Ga2Al3As4Bi (R3m)

Ga2Al3As4Bi was built from Ga2Al3As4Sb (R3m; itself made from AlAs by substitution) by replacing Sb by Bi.

VASP relaxed the cell in PBE, with PBE PAW potentials (Al, Ga_d, As, Bi_d), a 450 eV cutoff, Gaussian smearing of 0.1 eV. A copy was also relaxed with the machine-learned potential SevenNet-0.

Computing times, on virtual CPUs of a shared server
Method | k-points | One run
PBE (VASP) | 8×8×8 | 4.4 min on 2 CPUs
r2SCAN (VASP) | 8×8×8 | 6.5 min on 4 CPUs
SevenNet-0 | n/a | under 1 s on 1 CPU
One run is the wall time to compute the 10-atom cell from scratch, at fixed geometry with those k-points, plus any analysis of its bands, orbitals and charges, which differs between methods.

The density of states is a broadened average over interpolated bands, and can be 20% or more from the value at the Fermi level itself.

data_Ga2Al3As4Bi
_symmetry_space_group_name_H-M 'R3m'
_symmetry_Int_Tables_number 160
_cell_length_a 4.149
_cell_length_b 4.149
_cell_length_c 51.075
_cell_angle_alpha 90
_cell_angle_beta 90
_cell_angle_gamma 120
loop_
_atom_site_label
_atom_site_fract_x
_atom_site_fract_y
_atom_site_fract_z
Al1 0 0 0.6
Al2 0 0 0.2025
Al3 0 0 0.395
Ga1 0 0 0.9974
Ga2 0 0 0.8054
As1 0 0 0.6486
As2 0 0 0.2513
As3 0 0 0.8539
As4 0 0 0.0466
Bi1 0 0 0.4493

At 0 K, SevenNet-0 finds no imaginary vibration in a supercell of 40 atoms.

Property | Method and value
Formation energy (eV/atom) | PBE gives −0.304, SevenNet-0 gives −0.334
Volume per atom (Å³) | PBE gives 25.38, SevenNet-0 gives 25.19
Bulk modulus (GPa) | SevenNet-0 gives 56
Density of states at E_F (states/eV per atom) | PBE gives 0.05

It has no band gap in PBE.